Relaxed structures: BaSrPt2Sn6

In BaSrPt2Sn6, every Sn atom was replaced by Ge or Pb. Each began in the structure of BaSrPt2Sn6, and the atoms and the lattice relaxed within its symmetry.

BaSrPt2Sn6 (Amm2), relaxed in r2SCAN+SOC:
{"group": "Amm2", "cell": {"a": 6.924, "b": 6.936, "c": 11.103}, "sites": [["Ba", "2b", 0.5, 0, 0.5], ["Pt", "2a", 0, 0, 0.6533], ["Pt", "2b", 0.5, 0, 0.1517], ["Sn", "2a", 0, 0, 0.4172], ["Sn", "2b", 0.5, 0, 0.9157], ["Sn", "8f", 0.2485, 0.2485, 0.2517], ["Sr", "2a", 0, 0, 0.9977]]}

BaSrPt2Sn6 (Amm2), relaxed in HSEsol:
{"group": "Amm2", "cell": {"a": 6.836, "b": 6.839, "c": 11.015}, "sites": [["Ba", "2b", 0.5, 0, 0.4993], ["Pt", "2a", 0, 0, 0.6528], ["Pt", "2b", 0.5, 0, 0.1515], ["Sn", "2a", 0, 0, 0.4172], ["Sn", "2b", 0.5, 0, 0.916], ["Sn", "8f", 0.2488, 0.2488, 0.2519], ["Sr", "2a", 0, 0, 0.9981]]}

BaSrPt2Ge6 (Amm2), relaxed in r2SCAN+SOC:
{"group": "Amm2", "cell": {"a": 6.447, "b": 6.447, "c": 10.16}, "sites": [["Ba", "2b", 0.5, 0, 0.5039], ["Ge", "2a", 0, 0, 0.404], ["Ge", "2b", 0.5, 0, 0.9019], ["Ge", "8f", 0.2473, 0.2477, 0.2574], ["Pt", "2a", 0, 0, 0.6518], ["Pt", "2b", 0.5, 0, 0.1491], ["Sr", "2a", 0, 0, 0.002]]}

BaSrPt2Ge6 (Amm2), relaxed in HSE06:
{"group": "Amm2", "cell": {"a": 6.426, "b": 6.42, "c": 10.197}, "sites": [["Ba", "2b", 0.5, 0, 0.5031], ["Ge", "2a", 0, 0, 0.4046], ["Ge", "2b", 0.5, 0, 0.9027], ["Ge", "8f", 0.2477, 0.2479, 0.2576], ["Pt", "2a", 0, 0, 0.6513], ["Pt", "2b", 0.5, 0, 0.1487], ["Sr", "2a", 0, 0, 0.0019]]}

BaSrPt2Ge6 (Amm2), relaxed in HSEsol:
{"group": "Amm2", "cell": {"a": 6.368, "b": 6.362, "c": 10.089}, "sites": [["Ba", "2b", 0.5, 0, 0.5029], ["Ge", "2a", 0, 0, 0.4047], ["Ge", "2b", 0.5, 0, 0.9027], ["Ge", "8f", 0.2478, 0.2479, 0.2577], ["Pt", "2a", 0, 0, 0.6512], ["Pt", "2b", 0.5, 0, 0.1486], ["Sr", "2a", 0, 0, 0.0016]]}

BaSrPt2Pb6 (Amm2), relaxed in PBEsol:
{"group": "Amm2", "cell": {"a": 7.097, "b": 7.13, "c": 11.442}, "sites": [["Ba", "2b", 0.5, 0, 0.5014], ["Pb", "2a", 0, 0, 0.4188], ["Pb", "2b", 0.5, 0, 0.9174], ["Pb", "8f", 0.249, 0.249, 0.2505], ["Pt", "2a", 0, 0, 0.6516], ["Pt", "2b", 0.5, 0, 0.1499], ["Sr", "2a", 0, 0, 0.0013]]}

BaSrPt2Pb6 (Amm2), relaxed in r2SCAN+SOC:
{"group": "Amm2", "cell": {"a": 7.182, "b": 7.199, "c": 11.415}, "sites": [["Ba", "2b", 0.5, 0, 0.5], ["Pb", "2a", 0, 0, 0.42], ["Pb", "2b", 0.5, 0, 0.9181], ["Pb", "8f", 0.2487, 0.2486, 0.25], ["Pt", "2a", 0, 0, 0.6551], ["Pt", "2b", 0.5, 0, 0.1528], ["Sr", "2a", 0, 0, 0.9965]]}

BaSrPt2Pb6 (Amm2), relaxed in HSE06:
{"group": "Amm2", "cell": {"a": 7.14, "b": 7.179, "c": 11.523}, "sites": [["Ba", "2b", 0.5, 0, 0.5013], ["Pb", "2a", 0, 0, 0.419], ["Pb", "2b", 0.5, 0, 0.9176], ["Pb", "8f", 0.2489, 0.2489, 0.2504], ["Pt", "2a", 0, 0, 0.6519], ["Pt", "2b", 0.5, 0, 0.1502], ["Sr", "2a", 0, 0, 0.0007]]}

BaSrPt2Pb6 (Amm2), relaxed in HSEsol:
{"group": "Amm2", "cell": {"a": 7.065, "b": 7.103, "c": 11.362}, "sites": [["Ba", "2b", 0.5, 0, 0.5008], ["Pb", "2a", 0, 0, 0.4187], ["Pb", "2b", 0.5, 0, 0.9174], ["Pb", "8f", 0.249, 0.2489, 0.2506], ["Pt", "2a", 0, 0, 0.6525], ["Pt", "2b", 0.5, 0, 0.1509], ["Sr", "2a", 0, 0, 0.9999]]}

BaSrPt2Pb6 (Amm2), held on the lattice of BaSrPt2Sn6, relaxed in r2SCAN:
{"group": "Amm2", "cell": {"a": 6.933, "b": 6.944, "c": 11.107}, "sites": [["Ba", "2b", 0.5, 0, 0.5026], ["Pb", "2a", 0, 0, 0.4169], ["Pb", "2b", 0.5, 0, 0.915], ["Pb", "8f", 0.2488, 0.2487, 0.2516], ["Pt", "2a", 0, 0, 0.6508], ["Pt", "2b", 0.5, 0, 0.1488], ["Sr", "2a", 0, 0, 0.0017]]}

BaSrPt2Pb6 (Amm2), held on the lattice of BaSrPt2Sn6, relaxed in PBEsol:
{"group": "Amm2", "cell": {"a": 6.877, "b": 6.887, "c": 11.027}, "sites": [["Ba", "2b", 0.5, 0, 0.5023], ["Pb", "2a", 0, 0, 0.4165], ["Pb", "2b", 0.5, 0, 0.9148], ["Pb", "8f", 0.2491, 0.2489, 0.2518], ["Pt", "2a", 0, 0, 0.6504], ["Pt", "2b", 0.5, 0, 0.1487], ["Sr", "2a", 0, 0, 0.0023]]}

BaSrPt2Pb6 (Amm2), held on the lattice of BaSrPt2Sn6, relaxed in r2SCAN+SOC:
{"group": "Amm2", "cell": {"a": 6.924, "b": 6.936, "c": 11.103}, "sites": [["Ba", "2b", 0.5, 0, 0.5019], ["Pb", "2a", 0, 0, 0.4173], ["Pb", "2b", 0.5, 0, 0.9156], ["Pb", "8f", 0.2488, 0.2488, 0.2514], ["Pt", "2a", 0, 0, 0.6515], ["Pt", "2b", 0.5, 0, 0.1497], ["Sr", "2a", 0, 0, 0.0009]]}

BaSrPt2Pb6 (Amm2), held on the lattice of BaSrPt2Sn6, relaxed in HSE06:
{"group": "Amm2", "cell": {"a": 6.904, "b": 6.909, "c": 11.128}, "sites": [["Ba", "2b", 0.5, 0, 0.5023], ["Pb", "2a", 0, 0, 0.4169], ["Pb", "2b", 0.5, 0, 0.9155], ["Pb", "8f", 0.249, 0.249, 0.2517], ["Pt", "2a", 0, 0, 0.65], ["Pt", "2b", 0.5, 0, 0.1486], ["Sr", "2a", 0, 0, 0.0024]]}

BaSrPt2Pb6 (Amm2), held on the lattice of BaSrPt2Sn6, relaxed in HSEsol:
{"group": "Amm2", "cell": {"a": 6.836, "b": 6.839, "c": 11.015}, "sites": [["Ba", "2b", 0.5, 0, 0.5019], ["Pb", "2a", 0, 0, 0.4168], ["Pb", "2b", 0.5, 0, 0.9154], ["Pb", "8f", 0.249, 0.249, 0.2519], ["Pt", "2a", 0, 0, 0.6502], ["Pt", "2b", 0.5, 0, 0.1488], ["Sr", "2a", 0, 0, 0.0018]]}
